Relaxed structures: Sr2TiSnO6

A uniaxial stress strained Sr2TiSnO6 along [001]. Positive strain is tensile. The atoms and the rest of the lattice relaxed, so that the only stress is the imposed one.

Sr2TiSnO6 (I4/m), -1.6% uniaxial strain along [001], relaxed in PBEsol (VASP):
{"group": "I4/m", "cell": {"a": 5.613, "c": 7.901}, "sites": [["O", "4e", 0, 0, 0.2564], ["O", "8h", 0.2041, 0.7165, 0.5], ["Sn", "2a", 0, 0, 0], ["Sr", "4d", 0, 0.5, 0.25], ["Ti", "2b", 0, 0, 0.5]]}

Sr2TiSnO6 (I4/m), -0.8% uniaxial strain along [001], relaxed in PBEsol (VASP):
{"group": "I4/m", "cell": {"a": 5.598, "c": 7.965}, "sites": [["O", "4e", 0, 0, 0.2563], ["O", "8h", 0.2025, 0.7151, 0.5], ["Sn", "2a", 0, 0, 0], ["Sr", "4d", 0, 0.5, 0.25], ["Ti", "2b", 0, 0, 0.5]]}

Sr2TiSnO6 (I4/m), +0.8% uniaxial strain along [001], relaxed in PBEsol (VASP):
{"group": "I4/m", "cell": {"a": 5.571, "c": 8.094}, "sites": [["O", "4e", 0, 0, 0.256], ["O", "8h", 0.1994, 0.7124, 0.5], ["Sn", "2a", 0, 0, 0], ["Sr", "4d", 0, 0.5, 0.25], ["Ti", "2b", 0, 0, 0.5]]}

Sr2TiSnO6 (I4/m), +1.6% uniaxial strain along [001], relaxed in PBEsol (VASP):
{"group": "I4/m", "cell": {"a": 5.558, "c": 8.158}, "sites": [["O", "4e", 0, 0, 0.2559], ["O", "8h", 0.198, 0.7112, 0.5], ["Sn", "2a", 0, 0, 0], ["Sr", "4d", 0, 0.5, 0.25], ["Ti", "2b", 0, 0, 0.5]]}

Sr2TiSnO6 (I4/m), +1.6% uniaxial strain along [001], other dimensions held, relaxed in PBEsol (VASP):
{"group": "I4/m", "cell": {"a": 5.585, "c": 8.158}, "sites": [["O", "4e", 0, 0, 0.256], ["O", "8h", 0.1994, 0.7125, 0.5], ["Sn", "2a", 0, 0, 0], ["Sr", "4d", 0, 0.5, 0.25], ["Ti", "2b", 0, 0, 0.5]]}
